Tetragonal Al3Cu4 from first principles

This crystal was built from Ti3Cu4 (I4/mmm) by replacing Ti by Al.

r2SCAN: meta-GGA DFT (VASP), gave the structure
MACE-MPA-0: machine-learned potential, relaxed for itself
LDA: plane-wave DFT (VASP), relaxed for itself

Computing times, on virtual CPUs of a shared AMD EPYC server
Method | k-points | One run
r2SCAN (VASP) | 11×11×11 | 3.2 min on 6 CPUs
LDA (VASP) | 11×11×11 | 1.9 min on 2 CPUs
SCAN (VASP) | 11×11×11 | 10 min on 4 CPUs
MS-B86bl (VASP) | 11×11×11 | 2.9 min on 8 CPUs
MACE-MPA-0 | n/a | under 1 s on 1 CPU
One run is the wall time to compute the 7-atom cell from scratch, at fixed geometry with those k-points, plus any analysis of its bands, orbitals and charges, which differs between methods.

A machine-learned potential finds that this structure, once disturbed, distorts and gains at least 15 meV per atom. The density of states is a broadened average over interpolated bands, and can be 20% or more from the value at the Fermi level itself.

The crystal is tetragonal (I4/mmm). Its primitive cell in extended XYZ format, in Å:
7
Lattice="0 -3.1006 0 -3.1006 0 0 1.5503 -1.5503 -9.3164" pbc="T T T"
Al 0 -3.101 -5.463
Al -1.55 -1.55 -3.853
Al 0 0 0
Cu 0 -3.101 -8.002
Cu -1.55 -1.55 -1.315
Cu 0 -3.101 -2.657
Cu -1.55 -1.55 -6.66

At 0 K, local-orbital PBEsol in the program SIESTA finds no imaginary vibration at the zone centre, though MACE-MPA-0 finds it unstable against strain.

Formation energy (eV/atom): r2SCAN gives −0.179, MACE-MPA-0 gives −0.146, LDA gives −0.179
Volume per atom (Å³): r2SCAN gives 12.79, MACE-MPA-0 gives 13.25, LDA gives 12.43
Density of states at E_F (states/eV per atom): r2SCAN gives 0.18, LDA gives 0.19
Highest phonon at Γ (cm⁻¹): MACE-MPA-0 gives 331

It has no band gap in r2SCAN, and the states at the Fermi level are mainly Cu d and Cu p.